Relaxed structures: Ga5Al3N8

In Ga5Al3N8, one Ga atom in 15 (site 2 of 5) was replaced by Si, Ge or Hg. All runs used one cell of 48 atoms, in which the atoms and the lattice relaxed.

Ga5Al3N8 (P3m1), relaxed in PBE:
{"group": "P3m1", "cell": {"a": 3.184, "c": 20.672}, "sites": [["Al", "1b", "1/3", "2/3", 0.501], ["Al", "1b", "1/3", "2/3", 0.7494], ["Al", "1b", "1/3", "2/3", 0.9978], ["Ga", "1b", "1/3", "2/3", 0.2496], ["Ga", "1c", "2/3", "1/3", 0.1223], ["Ga", "1c", "2/3", "1/3", 0.3772], ["Ga", "1c", "2/3", "1/3", 0.6257], ["Ga", "1c", "2/3", "1/3", 0.8741], ["N", "1b", "1/3", "2/3", 0.0901], ["N", "1b", "1/3", "2/3", 0.3453], ["N", "1b", "1/3", "2/3", 0.5933], ["N", "1b", "1/3", "2/3", 0.8417], ["N", "1c", "2/3", "1/3", 0.218], ["N", "1c", "2/3", "1/3", 0.4731], ["N", "1c", "2/3", "1/3", 0.7215], ["N", "1c", "2/3", "1/3", 0.9699]]}

Ga5Al3N8 (P3m1), relaxed in r2SCAN+D3(BJ)-ATM:
{"group": "P3m1", "cell": {"a": 3.147, "c": 20.418}, "sites": [["Al", "1b", "1/3", "2/3", 0.0021], ["Al", "1b", "1/3", "2/3", 0.2507], ["Al", "1b", "1/3", "2/3", 0.4992], ["Ga", "1b", "1/3", "2/3", 0.7503], ["Ga", "1c", "2/3", "1/3", 0.1259], ["Ga", "1c", "2/3", "1/3", 0.3744], ["Ga", "1c", "2/3", "1/3", 0.623], ["Ga", "1c", "2/3", "1/3", 0.8774], ["N", "1b", "1/3", "2/3", 0.1582], ["N", "1b", "1/3", "2/3", 0.4067], ["N", "1b", "1/3", "2/3", 0.6548], ["N", "1b", "1/3", "2/3", 0.9096], ["N", "1c", "2/3", "1/3", 0.0301], ["N", "1c", "2/3", "1/3", 0.2786], ["N", "1c", "2/3", "1/3", 0.5272], ["N", "1c", "2/3", "1/3", 0.7819]]}

Si substituting for Ga (site 2 of 5) in Ga5Al3N8 (P3m1), 1 in 15, relaxed in PBE:
{"group": "P31m", "cell": {"a": 5.512, "c": 20.692}, "sites": [["Al", "1a", 0, 0, 0.5018], ["Al", "1a", 0, 0, 0.7495], ["Al", "1a", 0, 0, 0.9966], ["Al", "2b", "1/3", "2/3", 0.5006], ["Al", "2b", "1/3", "2/3", 0.7494], ["Al", "2b", "1/3", "2/3", 0.998], ["Ga", "2b", "1/3", "2/3", 0.251], ["Ga", "3c", 0, 0.329, 0.1222], ["Ga", "3c", 0, 0.3324, 0.3768], ["Ga", "3c", 0, 0.3338, 0.6257], ["Ga", "3c", 0, 0.3339, 0.8739], ["N", "1a", 0, 0, 0.0887], ["N", "1a", 0, 0, 0.3369], ["N", "1a", 0, 0, 0.5935], ["N", "1a", 0, 0, 0.842], ["N", "2b", "1/3", "2/3", 0.0917], ["N", "2b", "1/3", "2/3", 0.3456], ["N", "2b", "1/3", "2/3", 0.5926], ["N", "2b", "1/3", "2/3", 0.8417], ["N", "3c", 0, 0.3049, 0.2204], ["N", "3c", 0, 0.3308, 0.4723], ["N", "3c", 0, 0.3335, 0.7216], ["N", "3c", 0, 0.3343, 0.9704], ["Si", "1a", 0, 0, 0.2499]]}

Si substituting for Ga (site 2 of 5) in Ga5Al3N8 (P3m1), 1 in 15, relaxed in r2SCAN+D3(BJ)-ATM:
{"group": "P31m", "cell": {"a": 5.448, "c": 20.438}, "sites": [["Al", "1a", 0, 0, 0.5017], ["Al", "1a", 0, 0, 0.7494], ["Al", "1a", 0, 0, 0.9967], ["Al", "2b", "1/3", "2/3", 0.5005], ["Al", "2b", "1/3", "2/3", 0.7494], ["Al", "2b", "1/3", "2/3", 0.9982], ["Ga", "2b", "1/3", "2/3", 0.2508], ["Ga", "3c", 0, 0.3291, 0.1224], ["Ga", "3c", 0, 0.3325, 0.3766], ["Ga", "3c", 0, 0.3338, 0.6257], ["Ga", "3c", 0, 0.3339, 0.874], ["N", "1a", 0, 0, 0.089], ["N", "1a", 0, 0, 0.3372], ["N", "1a", 0, 0, 0.5936], ["N", "1a", 0, 0, 0.8421], ["N", "2b", "1/3", "2/3", 0.0919], ["N", "2b", "1/3", "2/3", 0.3455], ["N", "2b", "1/3", "2/3", 0.5927], ["N", "2b", "1/3", "2/3", 0.8419], ["N", "3c", 0, 0.3054, 0.2204], ["N", "3c", 0, 0.3308, 0.4721], ["N", "3c", 0, 0.3335, 0.7214], ["N", "3c", 0, 0.3343, 0.9703], ["Si", "1a", 0, 0, 0.25]]}

Ge substituting for Ga (site 2 of 5) in Ga5Al3N8 (P3m1), 1 in 15, relaxed in PBE:
{"group": "P31m", "cell": {"a": 5.525, "c": 20.763}, "sites": [["Al", "1a", 0, 0, 0.5023], ["Al", "1a", 0, 0, 0.7495], ["Al", "1a", 0, 0, 0.9962], ["Al", "2b", "1/3", "2/3", 0.5021], ["Al", "2b", "1/3", "2/3", 0.7495], ["Al", "2b", "1/3", "2/3", 0.9965], ["Ga", "2b", "1/3", "2/3", 0.251], ["Ga", "3c", 0, 0.6647, 0.3786], ["Ga", "3c", 0, 0.6665, 0.8734], ["Ga", "3c", 0, 0.6666, 0.6263], ["Ga", "3c", 0, 0.6677, 0.1204], ["Ge", "1a", 0, 0, 0.25], ["N", "1a", 0, 0, 0.0886], ["N", "1a", 0, 0, 0.3436], ["N", "1a", 0, 0, 0.594], ["N", "1a", 0, 0, 0.8416], ["N", "2b", "1/3", "2/3", 0.0893], ["N", "2b", "1/3", "2/3", 0.3459], ["N", "2b", "1/3", "2/3", 0.5938], ["N", "2b", "1/3", "2/3", 0.8415], ["N", "3c", 0, 0.6665, 0.9694], ["N", "3c", 0, 0.6667, 0.7219], ["N", "3c", 0, 0.6673, 0.4738], ["N", "3c", 0, 0.6749, 0.2179]]}

Ge substituting for Ga (site 2 of 5) in Ga5Al3N8 (P3m1), 1 in 15, relaxed in r2SCAN+D3(BJ)-ATM:
{"group": "P31m", "cell": {"a": 5.46, "c": 20.507}, "sites": [["Al", "1a", 0, 0, 0.0037], ["Al", "1a", 0, 0, 0.2505], ["Al", "1a", 0, 0, 0.4978], ["Al", "2b", "1/3", "2/3", 0.0034], ["Al", "2b", "1/3", "2/3", 0.2505], ["Al", "2b", "1/3", "2/3", 0.498], ["Ga", "2b", "1/3", "2/3", 0.7492], ["Ga", "3c", 0, 0.6648, 0.6216], ["Ga", "3c", 0, 0.6665, 0.1266], ["Ga", "3c", 0, 0.6666, 0.3737], ["Ga", "3c", 0, 0.6676, 0.8794], ["Ge", "1a", 0, 0, 0.7499], ["N", "1a", 0, 0, 0.1582], ["N", "1a", 0, 0, 0.406], ["N", "1a", 0, 0, 0.6565], ["N", "1a", 0, 0, 0.9111], ["N", "2b", "1/3", "2/3", 0.1583], ["N", "2b", "1/3", "2/3", 0.4061], ["N", "2b", "1/3", "2/3", 0.6542], ["N", "2b", "1/3", "2/3", 0.9104], ["N", "3c", 0, 0.6665, 0.0307], ["N", "3c", 0, 0.6667, 0.2783], ["N", "3c", 0, 0.6672, 0.5264], ["N", "3c", 0, 0.6752, 0.782]]}

Hg substituting for Ga (site 2 of 5) in Ga5Al3N8 (P3m1), 1 in 15, spin-polarized, relaxed in PBE:
{"group": "P31m", "cell": {"a": 5.535, "c": 20.867}, "sites": [["Al", "1a", 0, 0, 0.5018], ["Al", "1a", 0, 0, 0.7494], ["Al", "1a", 0, 0, 0.9959], ["Al", "2b", "1/3", "2/3", 0.5046], ["Al", "2b", "1/3", "2/3", 0.7492], ["Al", "2b", "1/3", "2/3", 0.9944], ["Ga", "2b", "1/3", "2/3", 0.2507], ["Ga", "3c", 0, 0.6612, 0.3813], ["Ga", "3c", 0, 0.6618, 0.1186], ["Ga", "3c", 0, 0.6673, 0.8725], ["Ga", "3c", 0, 0.6678, 0.6269], ["Hg", "1a", 0, 0, 0.2541], ["N", "1a", 0, 0, 0.0886], ["N", "1a", 0, 0, 0.3599], ["N", "1a", 0, 0, 0.594], ["N", "1a", 0, 0, 0.8407], ["N", "2b", "1/3", "2/3", 0.0854], ["N", "2b", "1/3", "2/3", 0.346], ["N", "2b", "1/3", "2/3", 0.5957], ["N", "2b", "1/3", "2/3", 0.8408], ["N", "3c", 0, 0.6278, 0.2119], ["N", "3c", 0, 0.6619, 0.4765], ["N", "3c", 0, 0.6671, 0.722], ["N", "3c", 0, 0.6677, 0.9676]]}

Hg substituting for Ga (site 2 of 5) in Ga5Al3N8 (P3m1), 1 in 15, spin-polarized, relaxed in r2SCAN+D3(BJ)-ATM:
{"group": "P31m", "cell": {"a": 5.471, "c": 20.618}, "sites": [["Al", "1a", 0, 0, 0.5016], ["Al", "1a", 0, 0, 0.7494], ["Al", "1a", 0, 0, 0.996], ["Al", "2b", "1/3", "2/3", 0.5046], ["Al", "2b", "1/3", "2/3", 0.7492], ["Al", "2b", "1/3", "2/3", 0.9944], ["Ga", "2b", "1/3", "2/3", 0.2506], ["Ga", "3c", 0, 0.3322, 0.6269], ["Ga", "3c", 0, 0.3327, 0.8725], ["Ga", "3c", 0, 0.3381, 0.1185], ["Ga", "3c", 0, 0.3394, 0.3812], ["Hg", "1a", 0, 0, 0.2546], ["N", "1a", 0, 0, 0.0889], ["N", "1a", 0, 0, 0.3605], ["N", "1a", 0, 0, 0.5941], ["N", "1a", 0, 0, 0.8408], ["N", "2b", "1/3", "2/3", 0.0856], ["N", "2b", "1/3", "2/3", 0.3459], ["N", "2b", "1/3", "2/3", 0.5959], ["N", "2b", "1/3", "2/3", 0.841], ["N", "3c", 0, 0.3323, 0.9675], ["N", "3c", 0, 0.3329, 0.7218], ["N", "3c", 0, 0.3384, 0.4763], ["N", "3c", 0, 0.3723, 0.2118]]}
